Relaxed structures: MoCo3Ni4

Films of MoCo3Ni4 with (100) faces were cut to different thicknesses. Each has the bulk's composition, and bare surfaces. Indices refer to the conventional cell of the ordered crystal (I4/mmm). On the tetragonal axes of the simpler crystal in which Co and Mo aren't told apart, (100) is of the type {110}. The in-plane lattice was held at the bulk's, and all atoms relaxed.

MoCo3Ni4 (I4/mmm), spin-polarized, relaxed in PBEsol:
{"group": "I4/mmm", "cell": {"a": 3.475, "c": 14.438}, "sites": [["Co", "2b", 0, 0, 0.5], ["Co", "4e", 0, 0, 0.2531], ["Mo", "2a", 0, 0, 0], ["Ni", "8g", 0, 0.5, 0.1279]]}

The (100) surface of MoCo3Ni4 (I4/mmm), 3.5 Å film, spin-polarized, relaxed in r2SCAN:
16
Lattice="14.7238 0 0 0 3.4855 0 0 0 14.7375" pbc="T T F"
Ni 1.911 0 6.461
Ni 12.813 0 6.461
Co 0 1.743 6.468
Co 3.747 1.743 6.536
Co 10.977 1.743 6.536
Ni 5.494 0 6.703
Ni 9.23 0 6.703
Mo 7.362 1.743 6.665
Ni 1.868 1.743 8.035
Ni 12.856 1.743 8.035
Mo 0 0 8.073
Co 3.615 0 8.202
Co 11.109 0 8.202
Co 7.362 0 8.27
Ni 5.451 1.743 8.276
Ni 9.273 1.743 8.276

The (100) surface of MoCo3Ni4 (I4/mmm), 3.5 Å film, spin-polarized, relaxed in PBEsol (doubtful):
16
Lattice="14.4375 0 0 0 3.475 0 0 0 14.7375" pbc="T T F"
Ni 1.844 0 6.512
Ni 12.593 0 6.512
Co 0 1.737 6.538
Ni 5.404 0 6.601
Ni 9.033 0 6.601
Co 3.637 1.737 6.628
Mo 7.219 1.737 6.64
Co 10.801 1.737 6.628
Mo 0 0 8.097
Co 3.582 0 8.109
Co 10.856 0 8.109
Ni 1.814 1.737 8.136
Ni 12.623 1.737 8.136
Co 7.219 0 8.199
Ni 5.374 1.737 8.225
Ni 9.063 1.737 8.225

The (100) surface of MoCo3Ni4 (I4/mmm), 5.2 Å film, spin-polarized, relaxed in r2SCAN:
24
Lattice="14.7238 0 0 0 3.4855 0 0 0 16.475" pbc="T T F"
Co 0 1.743 6.398
Mo 7.362 1.743 6.443
Co 3.695 1.743 6.539
Co 11.029 1.743 6.539
Ni 1.91 0 6.571
Ni 5.513 0 6.564
Ni 9.211 0 6.564
Ni 12.813 0 6.571
Mo 0 0 8.237
Co 3.736 0 8.237
Co 7.362 0 8.237
Co 10.988 0 8.237
Ni 1.903 1.743 8.237
Ni 5.561 1.743 8.237
Ni 9.162 1.743 8.237
Ni 12.821 1.743 8.237
Ni 1.91 0 9.904
Ni 5.513 0 9.911
Ni 9.211 0 9.911
Ni 12.813 0 9.904
Co 3.695 1.743 9.936
Co 11.029 1.743 9.936
Mo 7.362 1.743 10.032
Co 0 1.743 10.077

The (100) surface of MoCo3Ni4 (I4/mmm), 5.2 Å film, spin-polarized, relaxed in PBEsol:
24
Lattice="14.4375 0 0 0 3.475 0 0 0 16.475" pbc="T T F"
Co 0 1.737 6.55
Mo 7.219 1.737 6.484
Ni 1.876 0 6.584
Ni 5.435 0 6.568
Ni 9.002 0 6.568
Ni 12.562 0 6.584
Co 3.605 1.737 6.557
Co 10.833 1.737 6.557
Mo 0 0 8.237
Co 3.677 0 8.237
Co 7.219 0 8.237
Co 10.761 0 8.237
Ni 1.884 1.737 8.237
Ni 5.443 1.737 8.237
Ni 8.995 1.737 8.237
Ni 12.553 1.737 8.237
Ni 1.876 0 9.891
Ni 5.435 0 9.907
Ni 9.002 0 9.907
Ni 12.562 0 9.891
Co 0 1.737 9.925
Co 3.605 1.737 9.918
Co 10.833 1.737 9.918
Mo 7.219 1.737 9.991

The (100) surface of MoCo3Ni4 (I4/mmm), 6.9 Å film, spin-polarized, relaxed in r2SCAN:
32
Lattice="14.7238 0 0 0 3.4855 0 0 0 18.2125" pbc="T T F"
Co 0 1.743 6.29
Ni 1.905 0 6.534
Ni 12.819 0 6.534
Mo 7.362 1.743 6.518
Ni 5.512 0 6.618
Ni 9.212 0 6.618
Co 3.704 1.743 6.581
Co 11.02 1.743 6.581
Mo 0 0 8.107
Co 3.71 0 8.24
Co 7.362 0 8.216
Co 11.014 0 8.24
Ni 1.868 1.743 8.208
Ni 12.855 1.743 8.208
Ni 5.55 1.743 8.272
Ni 9.173 1.743 8.272
Ni 1.812 0 9.941
Ni 12.912 0 9.941
Ni 5.494 0 10.004
Ni 9.23 0 10.004
Co 0 1.743 9.996
Co 3.652 1.743 9.973
Co 11.072 1.743 9.973
Mo 7.362 1.743 10.106
Co 3.658 0 11.631
Co 11.066 0 11.631
Ni 1.85 1.743 11.594
Ni 12.874 1.743 11.594
Mo 0 0 11.694
Ni 5.457 1.743 11.678
Ni 9.267 1.743 11.678
Co 7.362 0 11.922

The (100) surface of MoCo3Ni4 (I4/mmm), 6.9 Å film, spin-polarized, relaxed in PBEsol (doubtful):
32
Lattice="14.4375 0 0 0 3.475 0 0 0 18.2125" pbc="T T F"
Ni 1.932 0 6.529
Ni 12.506 0 6.529
Co 0 1.737 6.487
Ni 5.424 0 6.603
Ni 9.013 0 6.603
Co 3.647 1.737 6.599
Mo 7.219 1.737 6.563
Co 10.79 1.737 6.599
Mo 0 0 8.036
Co 3.651 0 8.202
Co 7.219 0 8.212
Co 10.787 0 8.202
Ni 1.856 1.737 8.207
Ni 12.582 1.737 8.207
Ni 5.422 1.737 8.279
Ni 9.015 1.737 8.279
Ni 1.797 0 9.934
Ni 12.641 0 9.934
Ni 5.363 0 10.006
Ni 9.074 0 10.006
Co 0 1.737 10.001
Co 3.568 1.737 10.01
Co 10.869 1.737 10.01
Mo 7.219 1.737 10.177
Mo 0 0 11.65
Co 3.572 0 11.614
Co 10.866 0 11.614
Ni 1.794 1.737 11.609
Ni 12.643 1.737 11.609
Co 7.219 0 11.725
Ni 5.287 1.737 11.683
Ni 9.151 1.737 11.683

The (100) surface of MoCo3Ni4 (I4/mmm), 8.7 Å film, spin-polarized, relaxed in r2SCAN:
40
Lattice="14.7238 0 0 0 3.4855 0 0 0 19.95" pbc="T T F"
Co 0 1.743 6.313
Mo 7.362 1.743 6.456
Ni 1.906 0 6.55
Ni 5.495 0 6.598
Ni 9.229 0 6.598
Ni 12.818 0 6.55
Co 3.683 1.743 6.56
Co 11.041 1.743 6.56
Mo 0 0 8.12
Co 7.362 0 8.162
Ni 1.872 1.743 8.236
Ni 12.851 1.743 8.236
Co 3.695 0 8.259
Co 11.029 0 8.259
Ni 5.527 1.743 8.25
Ni 9.196 1.743 8.25
Ni 1.83 0 9.975
Ni 5.513 0 9.975
Ni 9.211 0 9.975
Ni 12.894 0 9.975
Co 0 1.743 9.975
Co 3.652 1.743 9.975
Mo 7.362 1.743 9.975
Co 11.072 1.743 9.975
Co 3.695 0 11.691
Co 11.029 0 11.691
Ni 1.872 1.743 11.714
Ni 5.527 1.743 11.7
Ni 9.196 1.743 11.7
Ni 12.851 1.743 11.714
Mo 0 0 11.83
Co 7.362 0 11.788
Ni 1.906 0 13.4
Ni 5.495 0 13.352
Ni 9.229 0 13.352
Ni 12.818 0 13.4
Co 3.683 1.743 13.39
Co 11.041 1.743 13.39
Mo 7.362 1.743 13.494
Co 0 1.743 13.637

The (100) surface of MoCo3Ni4 (I4/mmm), 8.7 Å film, spin-polarized, relaxed in PBEsol:
40
Lattice="14.4375 0 0 0 3.475 0 0 0 19.95" pbc="T T F"
Co 0 1.737 6.547
Mo 7.219 1.737 6.506
Ni 1.878 0 6.582
Ni 5.409 0 6.563
Ni 9.028 0 6.563
Ni 12.559 0 6.582
Co 3.604 1.737 6.578
Co 10.834 1.737 6.578
Mo 0 0 8.172
Co 3.651 0 8.21
Co 7.219 0 8.18
Co 10.786 0 8.21
Ni 1.863 1.737 8.248
Ni 5.411 1.737 8.235
Ni 9.027 1.737 8.235
Ni 12.574 1.737 8.248
Ni 1.844 0 9.975
Ni 5.391 0 9.975
Ni 9.046 0 9.975
Ni 12.594 0 9.975
Co 0 1.737 9.975
Co 3.58 1.737 9.975
Mo 7.219 1.737 9.975
Co 10.858 1.737 9.975
Co 3.651 0 11.739
Co 10.786 0 11.739
Ni 1.863 1.737 11.702
Ni 5.411 1.737 11.715
Ni 9.027 1.737 11.715
Ni 12.574 1.737 11.702
Mo 0 0 11.778
Co 7.219 0 11.77
Ni 1.878 0 13.368
Ni 5.409 0 13.386
Ni 9.028 0 13.386
Ni 12.559 0 13.368
Co 0 1.737 13.403
Co 3.604 1.737 13.372
Mo 7.219 1.737 13.444
Co 10.834 1.737 13.372
